Relaxed structures: Ga2AlSb3

Shear strain was applied to Ga2AlSb3 between [110] and [001]. The strain is the decrease of the right angle between them, in hundredths of a radian. Indices refer to the conventional cell of the ordered crystal (I-4m2). On the cubic axes of the simpler crystal in which Al and Ga aren't told apart, [001] is of the type <100> and [110] is of the type <100>. Only the atoms relaxed in the strained cells.

Ga2AlSb3 (I-4m2), relaxed in PBE (VASP):
{"group": "I-4m2", "cell": {"a": 4.414, "c": 18.535}, "sites": [["Al", "2b", 0, 0, 0.5], ["Ga", "4e", 0, 0, 0.1669], ["Sb", "2c", 0, 0.5, 0.25], ["Sb", "4f", 0, 0.5, 0.5835]]}

Ga2AlSb3 (I-4m2), relaxed in optB88-vdW (SIESTA):
{"group": "I-4m2", "cell": {"a": 4.44, "c": 18.628}, "sites": [["Al", "2b", 0, 0, 0.5], ["Ga", "4e", 0, 0, 0.1669], ["Sb", "2c", 0, 0.5, 0.25], ["Sb", "4f", 0, 0.5, 0.5834]]}

Ga2AlSb3 (I-4m2), +0.75% shear strain between [110] and [001], relaxed in PBE (VASP):
{"group": "C2", "cell": {"a": 6.242, "b": 6.242, "c": 9.757, "beta": 108.23}, "sites": [["Al", "2a", 0, 0.5008, 0], ["Ga", "4c", 0.167, 0.0003, 0.3339], ["Sb", "2b", 0, 0.7495, 0.5], ["Sb", "4c", 0.1663, 0.2495, 0.833]]}

Ga2AlSb3 (I-4m2), +0.75% shear strain between [110] and [001], relaxed in optB88-vdW (SIESTA):
{"group": "C2", "cell": {"a": 6.279, "b": 6.279, "c": 9.808, "beta": 108.24}, "sites": [["Al", "2a", 0, 0.5009, 0], ["Ga", "4c", 0.167, 0.0004, 0.3337], ["Sb", "2b", 0, 0.7494, 0.5], ["Sb", "4c", 0.1663, 0.2494, 0.8332]]}

Ga2AlSb3 (I-4m2), +1.5% shear strain between [110] and [001], relaxed in PBE (VASP):
{"group": "C2", "cell": {"a": 6.242, "b": 6.242, "c": 9.735, "beta": 107.84}, "sites": [["Al", "2a", 0, 0.5013, 0], ["Ga", "4c", 0.167, 0.0008, 0.3339], ["Sb", "2b", 0, 0.749, 0.5], ["Sb", "4c", 0.1663, 0.249, 0.833]]}

Ga2AlSb3 (I-4m2), +1.5% shear strain between [110] and [001], relaxed in optB88-vdW (SIESTA):
{"group": "C2", "cell": {"a": 6.279, "b": 6.279, "c": 9.786, "beta": 107.85}, "sites": [["Al", "2a", 0, 0.5015, 0], ["Ga", "4c", 0.1669, 0.0009, 0.3337], ["Sb", "2b", 0, 0.7488, 0.5], ["Sb", "4c", 0.1663, 0.2489, 0.8332]]}

Ga2AlSb3 (I-4m2), +2.25% shear strain between [110] and [001], relaxed in PBE (VASP):
{"group": "C2", "cell": {"a": 6.243, "b": 6.242, "c": 9.713, "beta": 107.45}, "sites": [["Al", "2a", 0, 0.502, 0], ["Ga", "4c", 0.1671, 0.0013, 0.3339], ["Sb", "2b", 0, 0.7486, 0.5], ["Sb", "4c", 0.1662, 0.2484, 0.833]]}

Ga2AlSb3 (I-4m2), +2.25% shear strain between [110] and [001], relaxed in optB88-vdW (SIESTA):
{"group": "C2", "cell": {"a": 6.28, "b": 6.279, "c": 9.764, "beta": 107.47}, "sites": [["Al", "2a", 0, 0.5022, 0], ["Ga", "4c", 0.1668, 0.0013, 0.3337], ["Sb", "2b", 0, 0.7482, 0.5], ["Sb", "4c", 0.1662, 0.2484, 0.8332]]}
